Relaxed structures: TiVO4

Films of TiVO4 with (010) faces were cut to different thicknesses. Each has the bulk's composition, and bare surfaces. Indices refer to the conventional cell of the ordered crystal (Cmmm). On the tetragonal axes of the simpler crystal in which Ti and V aren't told apart, (010) is of the type {110}. The in-plane lattice was held at the bulk's, and all atoms relaxed.

The (010) surface of TiVO4 (Cmmm), 13.1 Å film, spin-polarized, relaxed in PBE:
24
Lattice="2.9012 0 0 0 6.5131 0 0 0 25.3908" pbc="T T F"
O 1.451 0 6.46
V 0 0 7.498
O 0 2.014 7.574
O 0 4.499 7.574
Ti 1.451 3.257 7.957
O 1.451 0 8.935
O 1.451 3.257 9.767
Ti 1.451 0 10.814
O 0 1.294 11
O 0 5.22 11
V 0 3.257 11.175
O 1.451 3.257 12.339
O 1.451 0 13.051
V 0 0 14.216
O 0 1.963 14.39
O 0 4.55 14.39
Ti 1.451 3.257 14.577
O 1.451 0 15.623
O 1.451 3.257 16.456
Ti 1.451 0 17.434
O 0 1.243 17.817
O 0 5.27 17.817
V 0 3.257 17.893
O 1.451 3.257 18.93
